Relaxed structures: AgIn3

In AgIn3, every In atom was replaced by Ga, Sn or Sb. Each began in the structure of AgIn3, and the atoms and the lattice relaxed within its symmetry.

AgIn3 (P4/mmm), relaxed in PBEsol (our DFT code):
{"group": "P4/mmm", "cell": {"a": 3.228, "c": 8.655}, "sites": [["Ag", "1a", 0, 0, 0], ["In", "1b", 0, 0, 0.5], ["In", "2h", 0.5, 0.5, 0.2203]]}

AgIn3 (P4/mmm), relaxed in SG4 (VASP):
{"group": "P4/mmm", "cell": {"a": 3.22, "c": 8.642}, "sites": [["Ag", "1a", 0, 0, 0], ["In", "1b", 0, 0, 0.5], ["In", "2h", 0.5, 0.5, 0.2217]]}

AgIn3 (P4/mmm), relaxed in HSE06 (our DFT code):
{"group": "P4/mmm", "cell": {"a": 3.285, "c": 8.759}, "sites": [["Ag", "1a", 0, 0, 0], ["In", "1b", 0, 0, 0.5], ["In", "2h", 0.5, 0.5, 0.2189]]}

AgIn3 (P4/mmm), relaxed in HSEsol+SOC (our DFT code):
{"group": "P4/mmm", "cell": {"a": 3.2, "c": 8.723}, "sites": [["Ag", "1a", 0, 0, 0], ["In", "1b", 0, 0, 0.5], ["In", "2h", 0.5, 0.5, 0.22]]}

AgGa3 (P4/mmm), unstable to distortion according to a learned potential, relaxed in SG4 (VASP):
{"group": "P4/mmm", "cell": {"a": 2.91, "c": 8.015}, "sites": [["Ag", "1a", 0, 0, 0], ["Ga", "1b", 0, 0, 0.5], ["Ga", "2h", 0.5, 0.5, 0.2428]]}

AgGa3 (P4/mmm), unstable to distortion according to a learned potential, relaxed in r2SCAN (our DFT code):
{"group": "P4/mmm", "cell": {"a": 2.926, "c": 8.123}, "sites": [["Ag", "1a", 0, 0, 0], ["Ga", "1b", 0, 0, 0.5], ["Ga", "2h", 0.5, 0.5, 0.245]]}

AgGa3 (P4/mmm), unstable to distortion according to a learned potential, relaxed in HSE06 (our DFT code):
{"group": "P4/mmm", "cell": {"a": 2.962, "c": 8.115}, "sites": [["Ag", "1a", 0, 0, 0], ["Ga", "1b", 0, 0, 0.5], ["Ga", "2h", 0.5, 0.5, 0.246]]}

AgGa3 (P4/mmm), unstable to distortion according to a learned potential, relaxed in HSEsol+SOC (our DFT code):
{"group": "P4/mmm", "cell": {"a": 2.919, "c": 7.989}, "sites": [["Ag", "1a", 0, 0, 0], ["Ga", "1b", 0, 0, 0.5], ["Ga", "2h", 0.5, 0.5, 0.245]]}

AgSn3 (P4/mmm), relaxed in r2SCAN (our DFT code):
{"group": "P4/mmm", "cell": {"a": 3.225, "c": 9.476}, "sites": [["Ag", "1a", 0, 0, 0], ["Sn", "1b", 0, 0, 0.5], ["Sn", "2h", 0.5, 0.5, 0.2175]]}

AgSn3 (P4/mmm), relaxed in HSE06 (our DFT code):
{"group": "P4/mmm", "cell": {"a": 3.218, "c": 9.461}, "sites": [["Ag", "1a", 0, 0, 0], ["Sn", "1b", 0, 0, 0.5], ["Sn", "2h", 0.5, 0.5, 0.2237]]}

AgSn3 (P4/mmm), relaxed in HSEsol+SOC (our DFT code):
{"group": "P4/mmm", "cell": {"a": 3.182, "c": 9.328}, "sites": [["Ag", "1a", 0, 0, 0], ["Sn", "1b", 0, 0, 0.5], ["Sn", "2h", 0.5, 0.5, 0.222]]}

AgSb3 (P4/mmm), unstable to distortion according to a learned potential, relaxed in PBEsol (our DFT code):
{"group": "P4/mmm", "cell": {"a": 3.168, "c": 9.612}, "sites": [["Ag", "1a", 0, 0, 0], ["Sb", "1b", 0, 0, 0.5], ["Sb", "2h", 0.5, 0.5, 0.2163]]}

AgSb3 (P4/mmm), unstable to distortion according to a learned potential, relaxed in SG4 (VASP):
{"group": "P4/mmm", "cell": {"a": 3.157, "c": 9.534}, "sites": [["Ag", "1a", 0, 0, 0], ["Sb", "1b", 0, 0, 0.5], ["Sb", "2h", 0.5, 0.5, 0.2187]]}

AgSb3 (P4/mmm), unstable to distortion according to a learned potential, relaxed in r2SCAN (our DFT code):
{"group": "P4/mmm", "cell": {"a": 3.156, "c": 10.164}, "sites": [["Ag", "1a", 0, 0, 0], ["Sb", "1b", 0, 0, 0.5], ["Sb", "2h", 0.5, 0.5, 0.2119]]}

AgSb3 (P4/mmm), unstable to distortion according to a learned potential, relaxed in HSE06 (our DFT code) (doubtful: it relaxed to a cell whose proportions differ from the given one's by over 8%):
{"group": "P4/mmm", "cell": {"a": 3.119, "c": 10.232}, "sites": [["Ag", "1a", 0, 0, 0], ["Sb", "1b", 0, 0, 0.5], ["Sb", "2h", 0.5, 0.5, 0.2163]]}

AgSb3 (P4/mmm), unstable to distortion according to a learned potential, relaxed in HSEsol+SOC (our DFT code):
{"group": "P4/mmm", "cell": {"a": 3.096, "c": 10.09}, "sites": [["Ag", "1a", 0, 0, 0], ["Sb", "1b", 0, 0, 0.5], ["Sb", "2h", 0.5, 0.5, 0.2147]]}

AgSb3 (P4/mmm), held on the lattice of AgIn3, relaxed in PBEsol (our DFT code):
{"group": "P4/mmm", "cell": {"a": 3.228, "c": 8.655}, "sites": [["Ag", "1a", 0, 0, 0], ["Sb", "1b", 0, 0, 0.5], ["Sb", "2h", 0.5, 0.5, 0.2203]]}

AgSb3 (P4/mmm), held on the lattice of AgIn3, relaxed in SG4 (VASP):
{"group": "P4/mmm", "cell": {"a": 3.219, "c": 8.646}, "sites": [["Ag", "1a", 0, 0, 0], ["Sb", "1b", 0, 0, 0.5], ["Sb", "2h", 0.5, 0.5, 0.2217]]}

AgSb3 (P4/mmm), held on the lattice of AgIn3, relaxed in r2SCAN (our DFT code):
{"group": "P4/mmm", "cell": {"a": 3.253, "c": 8.76}, "sites": [["Ag", "1a", 0, 0, 0], ["Sb", "1b", 0, 0, 0.5], ["Sb", "2h", 0.5, 0.5, 0.2202]]}

AgSb3 (P4/mmm), held on the lattice of AgIn3, relaxed in HSE06 (our DFT code):
{"group": "P4/mmm", "cell": {"a": 3.284, "c": 8.77}, "sites": [["Ag", "1a", 0, 0, 0], ["Sb", "1b", 0, 0, 0.5], ["Sb", "2h", 0.5, 0.5, 0.2261]]}

AgSb3 (P4/mmm), held on the lattice of AgIn3, relaxed in HSEsol+SOC (our DFT code):
{"group": "P4/mmm", "cell": {"a": 3.2, "c": 8.724}, "sites": [["Ag", "1a", 0, 0, 0], ["Sb", "1b", 0, 0, 0.5], ["Sb", "2h", 0.5, 0.5, 0.2236]]}
